Relaxed structures: Cu2C3S3

The amount of Bi in Cu2C3S3 was varied, by putting it in place of one Cu atom (site 1 of 3) in cells of 32 and 16 atoms. In each cell the atoms and the lattice relaxed.

Bi substituting for Cu (site 1 of 3) in Cu2C3S3 (P-1), 12.5% Bi, relaxed in r2SCAN:
32
Lattice="7.8987 0.0382 0.133 -0.8198 -8.3098 -0.1244 2.8658 -3.7175 -7.4359" pbc="T T T"
Bi 9.674 -3.927 -7.315
C 4.937 -9.043 -6.796
C 8.905 -8.918 -6.684
C 3.888 -6.834 -6.723
C 7.789 -6.746 -6.722
C 4.389 -7.973 -6.08
S 5.473 -10.482 -5.952
C 8.29 -7.851 -6.016
S 1.705 -10.275 -5.883
S 6.931 -5.446 -5.886
S 3.106 -5.619 -5.719
S 4.345 -8.041 -4.319
S 8.175 -7.877 -4.26
Cu 7.861 -4.779 -3.933
Cu 0.651 -10.12 -3.844
Cu 2.259 -7.057 -3.776
Cu 6.157 -6.781 -3.67
Cu 5.438 -1.895 -3.703
Cu 3.856 -5.078 -3.628
S 1.82 -3.986 -3.162
S 5.765 -4.037 -3.111
S 2.936 -6.546 -1.644
S 0.668 -1.569 -1.574
S 4.462 -1.611 -1.61
S 6.92 -6.486 -1.525
C 1.678 -4.089 -1.402
C 5.655 -4.064 -1.35
C 2.157 -5.238 -0.756
C 6.136 -5.174 -0.651
C 1.122 -3.017 -0.685
C 5.051 -2.986 -0.683
Cu 3.008 -8.321 -0.154

Bi substituting for Cu (site 1 of 3) in Cu2C3S3 (P-1), 12.5% Bi, relaxed in PBEsol:
32
Lattice="7.761 -0.0186 0.2103 -0.7469 -8.2591 -0.1393 2.7689 -3.7246 -7.3781" pbc="T T T"
Bi 9.424 -4.007 -7.177
C 4.836 -9.048 -6.731
C 8.731 -8.953 -6.579
C 3.804 -6.827 -6.648
C 7.631 -6.768 -6.606
C 4.294 -7.975 -6.012
S 5.378 -10.481 -5.893
S 1.677 -10.243 -5.858
C 8.123 -7.883 -5.907
S 6.78 -5.475 -5.761
S 3.028 -5.621 -5.633
S 4.24 -8.043 -4.256
S 7.995 -7.92 -4.158
Cu 0.668 -10.077 -3.825
Cu 2.17 -6.975 -3.775
Cu 7.774 -4.854 -3.829
Cu 6.02 -6.755 -3.629
Cu 3.843 -5.122 -3.564
Cu 5.328 -1.924 -3.634
S 1.838 -3.965 -3.143
S 5.709 -4.041 -3.05
S 2.903 -6.539 -1.649
S 6.813 -6.51 -1.493
S 4.404 -1.622 -1.547
S 0.73 -1.529 -1.544
C 1.681 -4.073 -1.389
C 5.587 -4.077 -1.296
C 2.145 -5.233 -0.75
C 1.141 -2.994 -0.669
C 6.053 -5.201 -0.605
C 4.992 -2.996 -0.625
Cu 3.015 -8.293 -0.137

Bi substituting for Cu (site 1 of 3) in Cu2C3S3 (P-1), 12.5% Bi, relaxed in HSE06:
32
Lattice="8.1634 0.0967 0.1591 -0.9098 -8.2549 -0.0997 2.91 -3.6436 -7.473" pbc="T T T"
Bi 9.986 -3.831 -7.334
C 4.977 -8.913 -6.799
C 8.022 -6.593 -6.759
C 9.102 -8.768 -6.696
C 3.953 -6.709 -6.735
C 4.441 -7.844 -6.085
S 5.506 -10.348 -5.956
C 8.508 -7.689 -6.036
S 1.622 -10.186 -5.922
S 7.198 -5.274 -5.94
S 3.177 -5.488 -5.748
S 4.382 -7.919 -4.33
S 8.388 -7.682 -4.283
Cu 8.124 -4.79 -3.895
Cu 0.579 -10.015 -3.84
Cu 2.218 -6.907 -3.758
Cu 3.934 -4.886 -3.654
Cu 5.587 -1.839 -3.718
Cu 6.255 -6.802 -3.601
S 1.816 -3.963 -3.126
S 5.933 -4 -3.095
S 2.937 -6.491 -1.592
S 4.665 -1.548 -1.603
S 7.074 -6.427 -1.476
S 0.707 -1.52 -1.538
C 1.684 -4.047 -1.371
C 5.814 -4.012 -1.337
C 2.156 -5.189 -0.716
C 1.142 -2.973 -0.656
C 5.233 -2.925 -0.678
C 6.285 -5.112 -0.623
Cu 3.037 -8.238 -0.131

Bi substituting for Cu (site 1 of 3) in Cu2C3S3 (P-1), 25% Bi, relaxed in r2SCAN:
16
Lattice="3.766 0.1841 -0.0382 1.1143 9.4355 0.2952 0.9868 4.4396 7.1371" pbc="T T T"
Bi 0 0 0
C 2.988 3.696 0.799
C 1.817 5.845 0.859
C 2.363 4.732 1.514
S 3.704 2.375 1.717
S 4.695 7.236 1.761
S 2.303 4.639 3.283
Cu 2.376 2.312 3.549
Cu 4.088 5.981 3.714
Cu 1.779 8.079 3.68
S 3.564 9.42 4.111
S 1.172 6.823 5.633
S 2.163 11.685 5.677
C 3.504 9.327 5.88
C 4.05 8.214 6.535
C 2.879 10.363 6.595

Bi substituting for Cu (site 1 of 3) in Cu2C3S3 (P-1), 25% Bi, relaxed in PBEsol:
16
Lattice="3.6694 0.2155 -0.0726 1.1632 9.4032 0.2807 0.9333 4.4269 7.0711" pbc="T T T"
Bi 0 0 0
C 2.962 3.693 0.78
C 1.782 5.842 0.829
C 2.324 4.729 1.489
S 3.671 2.377 1.705
S 4.551 7.252 1.692
S 2.249 4.638 3.252
Cu 2.301 2.321 3.499
Cu 1.791 8.003 3.627
Cu 3.975 6.043 3.652
S 3.517 9.408 4.028
S 1.215 6.794 5.587
S 2.095 11.669 5.575
C 3.442 9.317 5.79
C 3.984 8.203 6.45
C 2.804 10.353 6.499

Bi substituting for Cu (site 1 of 3) in Cu2C3S3 (P-1), 25% Bi, relaxed in HSE06:
16
Lattice="3.8545 0.1605 0.0189 1.0894 9.367 0.3101 1.0933 4.4005 7.2331" pbc="T T T"
Bi 0 0 0
C 3.01 3.652 0.83
C 1.869 5.805 0.898
C 2.404 4.69 1.549
S 3.729 2.338 1.74
S 1.012 7.021 1.842
S 2.333 4.59 3.311
Cu 2.474 2.281 3.626
Cu 4.157 5.887 3.81
Cu 1.88 8.041 3.752
S 3.704 9.338 4.251
S 5.025 6.907 5.72
S 2.308 11.59 5.822
C 3.633 9.238 6.014
C 4.168 8.123 6.664
C 3.027 10.276 6.732
